Relaxed structures from a DFT study of interstitial W in HfSiO4 (I41/amd)

They can include metastable forms and reference structures, such as a clean host or a free molecule. Learned potentials proposed many of the starting structures, and made any amorphous part.

A periodic cell (Hf42O168Si42W, charge -4), relaxed in r2SCAN:
253
Lattice="-13.1625 0 5.9708 -6.5812 -13.1625 0 3.2906 3.2906 14.927" pbc="T T T"
O -4.496 -8.192 0.306
Si -3.293 -4.943 0.753
O -7.06 -12.869 1.051
O -6.689 -10.252 1.242
O -9.861 -12.739 1.817
O -3.284 -6.152 1.836
O -3.306 -3.726 1.832
Si -6.582 -4.94 2.237
Hf -3.28 -1.641 2.234
Si -6.316 -11.425 2.408
O -7.809 -8.164 2.674
O -5.374 -8.184 2.683
O -1.237 -1.705 2.669
O -5.364 -1.638 2.654
O -11.911 -11.52 3.309
O -7.797 -4.924 3.319
O -5.366 -4.921 3.316
O -7.73 -11.52 3.381
Hf -9.796 -11.519 3.727
O -5.448 -10.73 3.666
Hf -3.294 -4.953 3.727
Hf -9.867 -4.918 3.74
Si -6.579 -1.637 3.731
Si -6.6 -8.192 3.76
O -9.861 -2.847 4.129
O -3.284 -0.435 4.144
O -9.857 -9.434 4.157
O -9.883 -6.998 4.164
O -3.287 -6.994 4.174
O -3.306 -2.872 4.151
O -13.179 -9.444 4.795
O -13.153 -7.014 4.802
O -6.556 -6.942 4.813
O -6.567 -2.856 4.804
O -6.59 -0.427 4.812
O 0.016 -0.423 4.834
O -6.831 -9.29 4.949
Hf -13.246 -11.519 5.228
Hf -6.583 -11.422 5.248
Si -9.887 -8.219 5.237
Hf -13.167 -4.956 5.231
Hf -6.572 -4.914 5.23
Si -3.296 -1.651 5.22
Si -9.875 -1.622 5.23
O -15.312 -11.525 5.576
O -11.13 -11.519 5.645
O -11.083 -4.929 5.648
O -8.652 -4.936 5.645
O -4.503 -4.929 5.643
O -2.069 -4.931 5.644
O -8.688 -11.511 5.658
O -4.518 -8.255 6.288
O -15.222 -8.173 6.286
O -11.117 -8.249 6.3
O -11.12 -1.792 6.263
O -8.635 -1.703 6.282
O -2.081 -1.653 6.304
O -4.51 -1.645 6.301
O -8.708 -8.164 6.357
Si -16.723 -11.43 6.552
Hf -13.273 -1.681 6.598
Si -9.919 -11.521 6.715
Hf -13.183 -8.248 6.718
Hf -6.609 -8.192 6.734
Si -9.866 -4.946 6.73
Si -3.287 -4.942 6.72
Hf -6.594 -1.631 6.724
O -13.217 -10.31 7.128
O -13.147 -6.182 7.139
O -6.585 -6.131 7.142
O -13.211 -3.775 7.093
O -6.553 -3.713 7.132
O -6.596 0.422 7.143
O -6.602 -10.285 7.16
O -0.039 0.416 7.162
W -11.519 0.14 7.449
O -16.35 -10.253 7.715
O -9.894 -10.306 7.802
O -9.895 -6.173 7.8
O -3.295 -6.163 7.791
O -9.82 -3.771 7.84
O -3.285 -3.727 7.799
O -3.307 0.423 7.799
O -9.399 0.297 7.898
Si -13.226 -11.521 8.226
Hf -16.453 -8.279 8.219
Hf -3.294 -8.258 8.198
Hf -9.883 -8.238 8.217
Si -13.167 -4.95 8.204
Si -6.57 -4.919 8.22
Hf -3.273 -1.651 8.203
Si -0.029 1.641 8.215
Hf -9.762 -1.68 8.326
O -14.365 -8.199 8.616
O -11.944 -8.242 8.635
O -7.806 -8.216 8.63
O -5.369 -8.211 8.63
O -7.696 -1.733 8.638
O -1.212 -1.652 8.618
O -5.302 -1.648 8.648
O -11.912 -1.788 8.659
O -11.956 -11.517 9.26
O -14.376 -4.939 9.293
O -11.949 -4.932 9.287
O -7.782 -4.935 9.303
O -5.35 -4.932 9.292
O -1.246 1.644 9.294
O 1.191 1.637 9.282
O -14.376 -11.481 9.36
Hf -16.661 -11.615 9.469
Si -13.166 -8.22 9.707
Si -6.587 -8.224 9.708
Hf -9.864 -4.955 9.704
Hf -3.278 -4.968 9.715
Si -6.511 -1.666 9.727
Si -13.159 -1.62 9.69
Si 0.002 -1.637 9.693
Hf -3.328 1.637 9.704
O -9.867 -9.452 10.126
O -16.381 -9.434 10.084
O -9.863 -7.022 10.124
O -3.257 -7.035 10.099
O -3.263 -2.881 10.127
O -3.278 -0.441 10.119
O -9.813 -2.929 10.201
O -9.824 -0.483 10.198
O -6.622 -9.457 10.757
O -13.151 -9.423 10.799
O -13.162 -6.997 10.78
O -6.609 -6.999 10.771
O -6.532 -2.878 10.809
O -13.171 -2.844 10.794
O -6.554 -0.45 10.8
O -0.009 -0.423 10.768
Hf -13.224 -11.514 11.178
Si -16.45 -8.255 11.179
Si -3.298 -8.267 11.188
Si -9.856 -8.238 11.207
Hf -13.165 -4.916 11.192
Hf -6.568 -4.949 11.21
Si -9.848 -1.688 11.249
Si -3.279 -1.659 11.197
Hf -0.026 1.654 11.179
O -11.088 -4.954 11.615
O -8.646 -4.966 11.622
O -4.49 -4.953 11.6
O -2.06 -4.976 11.625
O -4.527 1.633 11.591
O -2.099 1.634 11.611
O 2.049 1.612 11.556
O -17.687 -11.641 11.654
O -15.161 -11.548 11.738
O -4.586 -8.249 12.135
O -15.243 -8.234 12.282
O -11.082 -8.222 12.271
O -8.647 -8.234 12.29
O -11.073 -1.693 12.315
O -8.635 -1.683 12.331
O -4.495 -1.655 12.276
O -2.066 -1.64 12.275
Hf -13.16 -8.231 12.682
Hf -6.523 -8.224 12.706
Si -9.868 -4.953 12.689
Si -3.288 -4.97 12.709
Hf -13.155 -1.625 12.668
Hf -6.563 -1.64 12.707
Hf -0.002 -1.637 12.681
Si -9.871 1.599 12.675
Si -3.323 1.633 12.681
O -13.125 -10.291 13.116
O -6.614 -10.314 13.086
O -13.165 -6.148 13.096
O -6.584 -6.136 13.096
O -13.161 -3.714 13.096
O -6.572 -3.716 13.114
O -6.544 0.41 13.127
O -0.049 0.424 13.076
O -3.287 -3.707 13.741
O -16.493 -10.329 13.753
O -9.904 -10.309 13.757
O -9.871 -6.165 13.769
O -3.364 -6.146 13.804
O -9.861 -3.739 13.771
O -9.872 0.402 13.799
O -3.319 0.418 13.762
Hf -9.846 -8.238 14.181
Si -13.162 -4.931 14.171
Si -6.572 -4.934 14.189
Hf -9.861 -1.655 14.205
Hf -3.283 -1.665 14.187
Si -6.579 1.644 14.177
Si -0.074 1.632 14.16
Hf -3.092 -8.326 14.412
O -5.373 -8.19 14.523
O -14.37 -8.233 14.573
O -11.933 -8.206 14.58
O -7.795 -8.225 14.626
O -11.937 -1.65 14.603
O -7.785 -1.651 14.618
O -5.356 -1.655 14.605
O -1.221 -1.626 14.603
O -14.377 -4.928 15.249
O -11.939 -4.928 15.242
O -7.804 1.645 15.242
O -1.283 1.649 15.238
O 1.113 1.557 15.246
O -7.794 -4.945 15.261
O -5.374 -4.902 15.279
O -5.372 1.639 15.268
Hf -9.886 1.634 15.639
Si -13.154 -8.228 15.653
Si -6.524 -8.228 15.66
Hf -3.286 -4.988 15.671
Hf -9.856 -4.946 15.668
Si -6.569 -1.646 15.689
Hf -3.316 1.645 15.677
O -16.459 -9.465 16.037
O -9.867 -9.442 16.079
O -9.855 -7.011 16.085
O -9.842 -2.871 16.079
O -3.29 -2.856 16.078
O -9.874 -0.448 16.096
O -3.297 -0.425 16.092
O -13.138 -9.452 16.708
O -13.16 -6.994 16.712
O -13.167 -2.85 16.742
O -6.531 -7.014 16.757
O -6.577 -2.858 16.77
O -6.571 -0.425 16.758
Si -9.833 -8.229 17.167
Hf -13.134 -4.909 17.151
Hf -6.556 -4.944 17.176
Si -9.866 -1.663 17.17
Hf -6.594 1.667 17.174
O -11.036 -4.872 17.524
O -8.671 1.601 17.533
O -8.628 -4.951 17.586
O -4.504 1.649 17.579
O -15.227 -8.338 18.183
O -11.064 -8.221 18.222
O -11.095 -1.685 18.229
O -8.65 -1.663 18.247
Hf -13.169 -8.137 18.625
Si -9.858 -4.937 18.647
Si -9.895 1.603 18.6
O -12.909 -6.009 18.935
O -6.604 2.87 19.045
O -13.195 -3.665 19.072
O -9.931 0.362 19.652
O -9.914 2.808 19.652
Si -13.141 -4.913 20.127
O -14.3 -7.452 20.213
O -11.957 -1.654 20.557

A periodic cell (Hf42O168Si42W, charge +6), relaxed in r2SCAN:
253
Lattice="-13.1625 0 5.9708 -6.5812 -13.1625 0 3.2906 3.2906 14.927" pbc="T T T"
O -4.542 -8.159 0.38
Si -3.294 -4.995 0.704
O -6.411 -10.238 1.066
O -6.769 -12.853 1.308
O -9.552 -12.733 1.758
O -3.282 -6.167 1.834
O -3.313 -3.793 1.808
Hf -3.452 -1.865 2.144
Si -5.327 -10.215 2.227
Si -6.571 -4.906 2.228
O -7.806 -8.206 2.602
O -1.199 -1.756 2.641
O -5.38 -8.61 2.745
O -5.367 -1.588 2.658
W -1.286 0.274 2.687
O -11.99 -11.56 3.317
O -7.932 -11.25 3.33
O -7.786 -4.903 3.305
O -5.343 -4.903 3.297
O -5.337 -11.289 3.404
Hf -9.867 -4.888 3.715
Si -6.612 -1.618 3.722
Si -6.7 -8.215 3.765
Hf -3.295 -4.949 3.772
Hf -10.107 -11.263 3.903
O -2.994 -0.344 4.017
O -3.308 -7.042 4.114
O -9.86 -6.946 4.124
O -9.858 -2.839 4.13
O -3.282 -2.803 4.097
O -9.901 -9.329 4.178
O -0.162 -0.245 4.247
O -6.527 -6.972 4.744
O -13.146 -9.471 4.809
O -13.178 -7.049 4.818
O -6.561 -2.832 4.794
O -6.61 -0.401 4.798
O -6.71 -9.405 4.866
Hf -13.152 -5.004 5.186
Hf -6.588 -4.894 5.203
Si -9.828 -1.626 5.199
Si -3.191 -1.583 5.179
Hf -13.251 -11.52 5.262
Hf -6.539 -11.38 5.33
Si -9.866 -8.099 5.256
O -17.751 -11.688 5.623
O -8.676 -11.47 5.638
O -11.093 -4.931 5.633
O -8.653 -4.921 5.622
O -4.497 -4.918 5.605
O -2.076 -4.923 5.614
O -15.292 -11.468 5.69
O -11.12 -11.476 5.685
O -4.445 -1.511 6.202
O -15.265 -8.285 6.328
O -4.524 -8.276 6.255
O -11.084 -8.177 6.312
O -8.639 -8.147 6.306
O -11.058 -1.622 6.269
O -8.63 -1.623 6.301
O -1.983 -1.596 6.255
Hf -13.08 -1.83 6.566
Si -16.536 -11.643 6.674
Hf -13.128 -8.248 6.703
Si -9.868 -4.936 6.704
Si -3.291 -4.919 6.703
Hf -6.542 -1.633 6.689
Si -9.863 -11.493 6.758
Hf -6.575 -8.169 6.76
O 0.001 0.412 7.034
O -13.182 -10.303 7.135
O -6.554 -10.317 7.142
O -13.178 -6.197 7.132
O -6.579 -6.124 7.093
O -13.177 -3.78 7.097
O -6.569 -3.695 7.101
O -6.602 0.437 7.122
O -16.881 -10.306 7.69
O -9.863 -10.273 7.809
O -9.877 -6.142 7.796
O -3.302 -6.143 7.765
O -9.861 -3.716 7.779
O -3.288 -3.683 7.755
O -3.277 0.44 7.797
O -9.888 0.436 7.855
Si -13.158 -11.52 8.214
Hf -9.859 -8.205 8.233
Hf -3.286 -8.221 8.186
Hf -16.305 -8.127 8.206
Si -13.169 -4.986 8.206
Si -6.586 -4.911 8.184
Hf -9.796 -1.698 8.197
Hf -3.287 -1.625 8.213
Si 0.009 1.589 8.199
O -11.909 -1.791 8.546
O -14.345 -8.247 8.617
O -11.929 -8.249 8.616
O -7.783 -8.224 8.61
O -5.364 -8.214 8.599
O -1.205 -1.66 8.644
O -7.775 -1.64 8.611
O -5.349 -1.631 8.575
O -14.404 -11.491 9.264
O -11.947 -11.525 9.288
O -14.39 -4.919 9.281
O -11.961 -4.926 9.289
O -7.803 -4.926 9.265
O -5.372 -4.925 9.255
O -1.21 1.601 9.265
O 1.221 1.586 9.27
Hf -9.86 -11.506 9.711
Si -13.122 -8.255 9.707
Si -6.571 -8.23 9.694
Hf -9.867 -4.955 9.696
Hf -3.309 -4.922 9.669
Si -13.036 -1.822 9.659
Si 0.003 -1.662 9.744
Si -6.552 -1.64 9.684
Hf -16.36 -11.62 9.836
O -16.391 -9.476 10.059
O -9.855 -9.44 10.122
O -9.872 -7.015 10.116
O -3.308 -6.997 10.084
O -9.878 -2.882 10.11
O -3.299 -2.846 10.09
O -9.912 -0.474 10.129
O -3.284 -0.419 10.099
O -13.155 -9.466 10.779
O -6.576 -9.451 10.767
O -13.163 -7.025 10.764
O -6.583 -7.016 10.772
O -6.565 -2.854 10.76
O -6.578 -0.421 10.758
O 0.006 -0.44 10.8
O -13.116 -2.818 10.867
Si -3.318 -8.214 11.149
Si -16.449 -8.272 11.173
Si -9.874 -8.227 11.203
Hf -13.15 -5 11.207
Hf -6.603 -4.929 11.158
Si -9.888 -1.693 11.216
Si -3.291 -1.635 11.179
Hf -6.533 1.633 11.21
Hf 0.005 1.634 11.181
O -17.654 -11.551 11.641
O -15.228 -11.568 11.627
O -11.102 -4.948 11.604
O -8.671 -4.939 11.593
O -4.537 -4.918 11.561
O -2.093 -4.902 11.581
O -4.488 1.656 11.602
O -2.056 1.664 11.603
O 2.071 1.659 11.599
O -15.242 -8.243 12.252
O -11.094 -8.228 12.276
O -8.66 -8.225 12.288
O -4.518 -8.219 12.256
O -8.674 -1.665 12.282
O -11.142 -1.619 12.252
O -4.507 -1.62 12.259
O -2.08 -1.636 12.268
Hf -6.607 -8.222 12.639
Si -3.324 -4.896 12.62
Hf -13.166 -8.255 12.684
Si -9.882 -4.941 12.681
Hf -6.58 -1.651 12.666
Hf -0.002 -1.662 12.681
Si -9.851 1.62 12.732
Si -3.272 1.671 12.678
Hf -13.139 -1.754 12.843
O -13.168 -10.317 13.091
O -6.547 -10.283 13.116
O -13.175 -6.183 13.084
O -6.627 -6.165 13.091
O -13.172 -3.77 13.123
O -6.607 -3.719 13.073
O -6.575 0.419 13.089
O 0.004 0.424 13.098
O -3.321 -6.109 13.708
O -3.346 -3.69 13.726
O -16.447 -10.307 13.768
O -9.869 -10.288 13.771
O -9.875 -6.152 13.77
O -9.902 -3.719 13.757
O -9.864 0.405 13.79
O -3.286 0.454 13.757
Hf -3.305 -8.165 14.067
Si -6.646 -4.932 14.143
Hf -3.299 -1.592 14.142
Hf -9.898 -8.214 14.178
Si -13.18 -4.996 14.194
Hf -9.842 -1.659 14.206
Si -6.599 1.632 14.17
Si 0.019 1.643 14.16
O -7.79 -8.274 14.628
O -14.388 -8.23 14.575
O -11.956 -8.229 14.59
O -5.313 -8.109 14.614
O -11.946 -1.671 14.624
O -1.226 -1.673 14.581
O -7.788 -1.64 14.581
O -5.349 -1.638 14.584
O -5.423 -4.948 15.229
O -5.38 1.646 15.247
O -14.398 -4.963 15.256
O -11.966 -4.97 15.269
O -7.828 -4.923 15.26
O -7.806 1.637 15.254
O -1.214 1.647 15.253
O 1.216 1.585 15.278
Hf -3.401 -4.825 15.513
Si -6.56 -8.098 15.627
Hf -3.352 1.664 15.638
Si -13.18 -8.226 15.659
Hf -9.909 -4.937 15.666
Si -6.571 -1.618 15.653
Hf -9.869 1.641 15.676
O -16.472 -9.438 16.062
O -9.904 -9.444 16.093
O -9.886 -7.011 16.094
O -9.87 -2.872 16.083
O -3.261 -2.866 16.107
O -9.862 -0.435 16.099
O -3.269 -0.41 16.066
O -13.181 -9.438 16.743
O -6.571 -2.839 16.73
O -6.584 -0.412 16.742
O -13.185 -7.018 16.754
O -6.667 -7.009 16.808
O -13.168 -2.881 16.775
Hf -6.639 -4.847 17.138
Hf -6.591 1.654 17.146
Si -9.935 -8.226 17.162
Hf -13.186 -4.947 17.172
Si -9.868 -1.658 17.166
O -11.113 -4.966 17.588
O -8.668 -4.935 17.584
O -4.511 1.649 17.554
O -8.652 1.686 17.579
O -15.273 -8.207 18.221
O -8.651 -1.672 18.245
O -11.124 -8.209 18.269
O -11.082 -1.671 18.251
Hf -13.197 -8.229 18.605
Si -9.876 1.673 18.635
Si -9.894 -4.963 18.652
O -13.25 -6.182 19.11
O -13.17 -3.739 19.088
O -6.539 2.885 19.058
O -9.848 0.414 19.691
O -9.9 2.858 19.769
Si -13.209 -4.948 20.168
O -11.938 -1.678 20.559

A periodic cell (Hf42O168Si42W, charge -3, atomic moments summing to 0.9 μB), relaxed in r2SCAN:
253
Lattice="-13.1625 0 5.9708 -6.5812 -13.1625 0 3.2906 3.2906 14.927" pbc="T T T"
O -4.491 -8.207 0.342
Si -3.296 -4.968 0.752
O -6.509 -10.263 1.216
W -1.639 0.118 1.498
O -3.275 -6.193 1.822
O -3.342 -3.791 1.862
O -10.267 -12.875 2.022
Si -6.583 -4.944 2.237
Si -6.91 -11.394 2.406
Hf -3.405 -1.728 2.355
O -7.788 -8.201 2.682
O -5.352 -8.179 2.665
O -1.271 -1.796 2.71
O -5.455 -1.731 2.667
O -5.374 -4.95 3.329
O -7.803 -4.922 3.31
O -11.968 -11.463 3.379
O -5.482 -11.504 3.356
Hf -9.785 -11.564 3.612
O -7.786 -10.756 3.68
Hf -9.87 -4.959 3.716
Hf -3.298 -4.971 3.738
Si -6.644 -1.659 3.75
Si -6.558 -8.198 3.756
O -9.991 -9.436 4.127
O -9.843 -2.883 4.117
O -9.868 -7.006 4.16
O -3.273 -7.024 4.155
O -3.352 -2.928 4.227
O -3.276 -0.48 4.241
O -13.175 -9.437 4.821
O -13.165 -7.021 4.808
O -6.609 -6.956 4.814
O -6.616 -2.867 4.832
O -6.591 -0.439 4.818
O -0.033 -0.418 4.831
O -6.345 -9.308 4.936
Hf -13.147 -11.517 5.214
Si -9.885 -8.249 5.213
Hf -13.159 -4.971 5.221
Hf -6.585 -4.927 5.235
Si -9.817 -1.672 5.197
Hf -6.613 -11.43 5.258
Si -3.295 -1.692 5.286
O -17.651 -11.459 5.573
O -11.083 -4.959 5.627
O -8.652 -4.93 5.641
O -8.66 -11.621 5.716
O -15.233 -11.524 5.65
O -11.134 -11.545 5.692
O -4.512 -4.971 5.662
O -2.076 -4.948 5.651
O -8.652 -8.267 6.284
O -15.233 -8.248 6.303
O -11.086 -8.225 6.318
O -11.005 -1.747 6.283
O -8.618 -1.647 6.291
O -4.456 -8.169 6.352
O -4.516 -1.677 6.356
O -2.081 -1.707 6.36
Hf -13.054 -1.733 6.592
Si -9.904 -11.56 6.728
Si -16.489 -11.52 6.695
Hf -13.163 -8.253 6.72
Hf -6.553 -8.2 6.729
Si -9.872 -4.947 6.712
Si -3.29 -4.948 6.733
Hf -6.579 -1.635 6.738
O -19.344 -12.891 6.92
O -13.184 -10.305 7.145
O -13.176 -6.2 7.145
O -6.581 -6.137 7.141
O -13.119 -3.796 7.094
O -6.575 -3.708 7.145
O -6.601 -10.289 7.159
O -6.605 0.417 7.154
O 0.002 0.417 7.165
O -16.496 -10.315 7.799
O -9.887 -10.326 7.807
O -9.869 -6.166 7.788
O -3.264 -6.157 7.819
O -9.868 -3.736 7.8
O -3.3 -3.735 7.816
O -9.906 0.422 7.777
O -3.335 0.405 7.842
Si -13.205 -11.522 8.221
Hf -16.463 -8.249 8.213
Hf -9.868 -8.249 8.198
Hf -3.264 -8.233 8.218
Si -13.164 -4.969 8.207
Si -6.574 -4.924 8.218
Hf -3.296 -1.659 8.244
Hf -9.898 -1.644 8.198
Si -0.02 1.642 8.221
O -14.383 -8.243 8.633
O -11.944 -8.236 8.63
O -7.8 -8.211 8.613
O -5.355 -8.222 8.625
O -11.952 -1.691 8.621
O -1.223 -1.65 8.648
O -7.819 -1.643 8.631
O -5.376 -1.645 8.648
O -14.426 -11.514 9.292
O -11.981 -11.514 9.3
O -11.951 -4.952 9.29
O -14.381 -4.938 9.288
O -7.798 -4.922 9.285
O -5.36 -4.928 9.296
O -1.236 1.632 9.299
O 1.207 1.652 9.282
Hf -16.578 -11.521 9.679
Si -13.162 -8.224 9.706
Si -6.582 -8.228 9.691
Hf -3.287 -4.961 9.719
Hf -9.879 -4.936 9.695
Si -13.174 -1.623 9.697
Si -6.603 -1.631 9.707
Si 0.001 -1.645 9.71
Hf -3.311 1.64 9.706
O -16.469 -9.452 10.131
O -9.872 -9.443 10.109
O -9.87 -7.01 10.109
O -3.276 -7.033 10.114
O -9.889 -2.857 10.107
O -3.301 -2.873 10.134
O -9.903 -0.427 10.107
O -3.299 -0.436 10.138
O -6.604 -9.451 10.747
O -13.158 -9.438 10.785
O -13.16 -7.003 10.78
O -6.581 -6.995 10.752
O -13.145 -2.847 10.797
O -6.596 -2.844 10.784
O -6.599 -0.416 10.781
O 0 -0.429 10.786
Hf -13.193 -11.505 11.185
Si -3.263 -8.268 11.191
Si -16.434 -8.235 11.211
Si -9.87 -8.226 11.19
Hf -13.168 -4.919 11.197
Hf -6.603 -4.908 11.192
Si -3.295 -1.654 11.21
Si -9.886 -1.642 11.186
Hf -0.011 1.663 11.203
O -17.678 -11.523 11.613
O -15.243 -11.529 11.608
O -4.51 -4.973 11.63
O -11.108 -4.946 11.612
O -8.698 -4.878 11.56
O -2.076 -4.929 11.598
O -2.091 1.645 11.607
O -4.521 1.65 11.611
O -4.512 -8.324 12.195
O -15.204 -8.243 12.274
O -11.08 -8.228 12.267
O -8.654 -8.22 12.263
O -11.091 -1.644 12.278
O -8.664 -1.636 12.261
O -4.515 -1.642 12.279
O -2.075 -1.65 12.28
Hf -13.127 -8.22 12.697
Hf -6.558 -8.14 12.658
Si -3.278 -4.955 12.703
Si -9.879 -4.935 12.677
Hf -13.17 -1.628 12.683
Hf -6.587 -1.628 12.685
Hf -0.004 -1.629 12.69
Si -9.876 1.638 12.676
Si -3.301 1.644 12.69
O -6.811 -6.017 12.979
O -13.154 -10.294 13.097
O -6.555 -10.289 13.082
O -13.158 -6.146 13.103
O -13.162 -3.715 13.107
O -6.561 -3.66 13.106
O -6.582 0.436 13.095
O -0.025 0.443 13.089
O -16.456 -10.307 13.751
O -9.859 -10.303 13.771
O -9.854 -6.151 13.756
O -3.181 -6.142 13.788
O -9.88 -3.719 13.754
O -3.29 -3.708 13.75
O -9.879 0.423 13.762
O -3.305 0.423 13.764
Hf -9.753 -8.231 14.197
O -5.388 -7.478 14.238
Si -13.159 -4.931 14.183
Si -6.602 -4.906 14.158
Hf -9.881 -1.653 14.173
Hf -3.297 -1.658 14.191
Si -6.574 1.651 14.171
Si 0.001 1.668 14.184
Hf -3.387 -8.276 14.31
O -14.341 -8.221 14.587
O -11.898 -8.223 14.591
O -7.687 -8.225 14.559
O -11.948 -1.651 14.598
O -1.216 -1.66 14.593
O -7.805 -1.648 14.587
O -5.371 -1.631 14.595
O -7.807 -4.89 15.25
O -5.373 -4.912 15.232
O 1.254 1.499 15.211
O -7.798 1.641 15.233
O -5.359 1.642 15.249
O -14.374 -4.933 15.263
O -11.939 -4.934 15.257
O -1.224 1.603 15.256
Si -6.261 -8.12 15.517
Hf -9.881 1.635 15.643
Si -13.118 -8.226 15.666
Hf -3.286 -4.978 15.67
Hf -9.859 -4.948 15.668
Si -6.589 -1.655 15.67
Hf -3.279 1.647 15.676
O -16.415 -9.465 16.048
O -9.844 -9.446 16.099
O -9.831 -7.018 16.082
O -9.887 -2.873 16.071
O -3.289 -2.862 16.08
O -9.869 -0.449 16.073
O -3.298 -0.436 16.083
O -13.142 -9.452 16.731
O -13.138 -7.004 16.739
O -6.652 -6.977 16.7
O -6.598 -0.432 16.737
O -13.158 -2.863 16.759
O -6.58 -2.865 16.752
Hf -6.595 1.646 17.141
Si -9.84 -8.226 17.183
Hf -6.581 -4.982 17.172
Hf -13.161 -4.941 17.168
Si -9.875 -1.663 17.156
O -11.094 1.58 17.524
O -8.658 1.61 17.525
O -11.089 -4.945 17.576
O -8.671 -4.913 17.565
O -4.553 1.649 17.585
O -15.194 -8.253 18.193
O -11.094 -8.231 18.23
O -11.091 -1.665 18.238
O -8.654 -1.685 18.227
Si -9.88 1.597 18.594
Hf -13.182 -8.225 18.666
Si -9.872 -4.945 18.654
O -13.149 -6.135 19.054
O -13.157 -3.711 19.077
O -6.581 2.843 19.061
O -9.903 2.81 19.635
O -9.822 0.36 19.653
Si -13.16 -4.935 20.151
O -11.948 -1.65 20.57
